Crystal record: Mg2GeO4 (Imma)

Mg2GeO4 was modelled from Mg2GeO4 (Fd-3m) by relaxing it anew from a structure of space group Imma.

Method
VASP relaxed the cell in r2SCAN, with PBE PAW potentials (O, Mg, Ge_d), a 520 eV cutoff, Gaussian smearing of 0.02 eV. That geometry also served for the hybrid HSE06 (VASP). A copy was also relaxed with PBEsol (VASP).

Computing times, on virtual CPUs of a shared AMD EPYC server
Method | k-points | One run
r2SCAN (VASP) | 6×6×6 | 5.8 min on 2 CPUs
PBEsol (VASP) | 6×6×6 | 5.4 min on 1 CPU
mBJ (VASP) | 6×6×6 | 10 min on 1 CPU
MGGAC (VASP) | 6×6×6 | 6.6 min on 2 CPUs
sX-LDA (VASP) | 3×3×3 | 28 min on 8 CPUs
HSE06 (VASP) | 3×3×3 | 8.7 min on 8 CPUs
HSE06+BSE (VASP) | 6×6×6 | 47 min on 16 CPUs
One run is the wall time to compute the 14-atom cell from scratch, at fixed geometry with those k-points, plus any analysis of its bands, orbitals and charges, which differs between methods. Semilocal runs correct the energies, forces and stresses of sX-LDA (VASP) and HSE06 (VASP) for a coarse k-mesh, and a single run's time leaves them out. The time of a method with +BSE in its name includes its semilocal bands and screening, but not the run whose gap it borrows.

For the thermal conductivity, force constants were fitted to randomly displaced supercells, with k-meshes of their own, for the phonons' Boltzmann equation with three-phonon, four-phonon and isotope scattering. The crystal is perfect, ordered and at its 0 K volume, and conduction and scattering by electrons are left out. With r2SCAN or PBEsol, half of about 90 measured crystals came within a fifth and nine in ten within a factor of 2, not counting the softest and most anharmonic, for which no value is given. Where no program gave Born charges under r2SCAN, PBEsol's were used, which in eleven tests changed a value by up to 4%. A learned potential lacks long-range dipole forces, and is typically 10 to 25% from DFT. The HSE06 k-mesh is coarse, which can put its gap about 0.05 eV off.

Structure
Orthorhombic, Imma (No. 74), with a = 5.873 Å, b = 5.885 Å, c = 8.344 Å
O 8i (0.236, 3/4, 0.028), 8h (0, 0.527, 0.249)
Mg 4a (0, 0, 0), 4e (0, 1/4, 0.389)
Ge 4d (1/4, 1/4, 3/4)

Properties
Property | r2SCAN | HSE06 | PBEsol
Band gap (eV) | 3.77 | 4.93 | 2.99
Formation energy (eV/atom) | −2.574 | n/a | −2.420
Volume per atom (Å³) | 10.30 | n/a | 10.40
Mean lattice thermal conductivity at 300 K (W/(m K)) | 21.7 | n/a | 18.6

In r2SCAN the gap is indirect; the valence edge is mainly O p. Excitons were added by the Bethe-Salpeter equation (HSE06+BSE, in VASP), on PBEsol bands moved rigidly to the gap of HSE06. The equation's k-mesh and limited bands can put its refractive index 5% off, or 10% near the absorption edge. HSE06's gap is often 1 to 3 eV too narrow in a wide-gap crystal, and about 1 eV in a thin film, which puts the excitons too low by as much, and an index up to 15% too high. In HSE06+BSE, the mean refractive index at 589 nm is 1.86.

Stability
At 0 K, r2SCAN finds no imaginary vibration at the zone centre. In r2SCAN another structure, of space group Fd-3m, lies 47 meV/atom lower.